ScBS3 (R-3c)

ScBS3 was built from InBO3 (R-3c) by replacing In by Al, then replacing Al by Sc, then replacing O by S.

The DFT code relaxed the cell in PBE, with the DFT code's soft PAW datasets, plane waves to 420 eV, Gaussian smearing of 0.02 eV. That geometry also served for the hybrid B3LYP. A copy was also relaxed with the machine-learned potential MACE-MPA-0.

Computing times, on virtual CPUs of a shared Intel Xeon (Granite Rapids) server
Method | k-points | One run
PBE | 6×6×6 | 48 s on 1 CPU
r2SCAN | 6×6×6 | 71 s on 2 CPUs
B3LYP | 4×4×4 | 5 min on 1 CPU
MACE-MPA-0 | n/a | under 1 s on 1 CPU
One run is the wall time to compute the 10-atom cell from scratch, at fixed geometry with those k-points, plus any analysis of its bands, orbitals and charges, which differs between methods.

The formation energy's elemental references include the S8 molecule.

The crystal is trigonal (R-3c). Its primitive cell in POSCAR format:
ScBS3
1.0
2.9875 1.7249 6.2948
-2.9875 1.7249 6.2948
0 -3.4497 6.2948
B S Sc
2 6 2
Direct
0.75 0.75 0.75
0.25 0.25 0.25
0.9452 0.5548 0.25
0.25 0.9452 0.5548
0.5548 0.25 0.9452
0.0548 0.4452 0.75
0.75 0.0548 0.4452
0.4452 0.75 0.0548
0.5 0.5 0.5
0 0 0

Sc has 6 S at 2.61 Å; B has 3 S at 1.82 Å.

Property | Method and value
Band gap (eV) | PBE gives 1.35, B3LYP gives 2.76
Formation energy (eV/atom) | PBE gives −1.074, MACE-MPA-0 gives −1.070
Volume per atom (Å³) | PBE gives 19.46, MACE-MPA-0 gives 19.27
Bulk modulus (GPa) | PBE gives 71, MACE-MPA-0 gives 75
Harmonic-mean electron mass (m_e) | PBE gives 0.896
Harmonic-mean hole mass (m_e) | PBE gives 0.57
Shear modulus (GPa) | PBE gives 33, MACE-MPA-0 gives 31
Debye temperature from elasticity (K) | PBE gives 439, MACE-MPA-0 gives 426

In PBE the gap is indirect; the valence edge is mainly S p; the conduction edge is mainly Sc d.

At 0 K, PBE finds no imaginary vibration at the zone centre.